Relaxed structures: Co2NiSi6

Films of Co2NiSi6 with (11-20) faces were cut to different thicknesses. Each has the bulk's composition, and bare surfaces. Indices refer to the conventional cell of the ordered crystal (P-3m1). On the cubic axes of the simpler crystal in which Co and Ni aren't told apart, (11-20) is of the type {110}. The in-plane lattice was held at the bulk's, and all atoms relaxed.

The (11-20) surface of Co2NiSi6 (P-3m1), 5.7 Å film, relaxed in PBEsol (GPAW):
27
Lattice="9.2121 0 0 0 6.5512 0 0 0 16.7739" pbc="T T F"
Si 3.85 1.047 6.465
Co 1.539 1.095 6.512
Si 8.456 1.09 6.547
Si 2.266 3.266 6.526
Ni 4.606 3.276 6.512
Si 6.946 3.285 6.526
Si 0.756 5.461 6.547
Si 5.362 5.504 6.465
Co 7.673 5.456 6.512
Si 2.271 0.033 8.387
Ni 4.606 0 8.387
Si 0.764 2.176 8.387
Si 5.364 2.171 8.387
Co 7.647 2.186 8.387
Co 1.565 4.365 8.387
Si 3.848 4.38 8.387
Si 8.448 4.375 8.387
Si 6.941 6.518 8.387
Si 8.456 1.09 10.227
Si 2.266 3.266 10.248
Si 6.946 3.285 10.248
Si 0.756 5.461 10.227
Si 3.85 1.047 10.309
Co 1.539 1.095 10.262
Ni 4.606 3.276 10.262
Si 5.362 5.504 10.309
Co 7.673 5.456 10.262

The (11-20) surface of Co2NiSi6 (P-3m1), 7.5 Å film, relaxed in PBEsol (GPAW):
36
Lattice="9.2121 0 0 0 6.5512 0 0 0 18.6608" pbc="T T F"
Ni 4.606 3.276 6.428
Si 3.874 1.01 6.482
Co 1.543 1.101 6.472
Si 8.439 1.118 6.515
Si 6.985 3.232 6.496
Si 2.227 3.319 6.496
Si 0.773 5.433 6.515
Co 7.669 5.45 6.472
Si 5.338 5.542 6.482
Si 2.252 0.027 8.335
Si 5.382 2.181 8.296
Si 3.83 4.37 8.296
Si 6.96 6.525 8.335
Si 0.768 2.185 8.351
Co 7.658 2.174 8.435
Co 1.554 4.377 8.435
Si 8.444 4.366 8.351
Ni 4.606 0 8.495
Co 1.554 1.102 10.225
Ni 4.606 3.276 10.166
Co 7.658 5.45 10.225
Si 8.444 1.091 10.31
Si 6.96 3.249 10.326
Si 2.252 3.302 10.326
Si 0.768 5.46 10.31
Si 3.83 1.094 10.365
Si 5.382 5.457 10.365
Si 0.773 2.158 12.146
Si 8.439 4.394 12.146
Si 2.227 0.043 12.165
Ni 4.606 0 12.233
Co 7.669 2.174 12.189
Si 5.338 2.266 12.179
Si 3.874 4.285 12.179
Co 1.543 4.377 12.189
Si 6.985 6.508 12.165
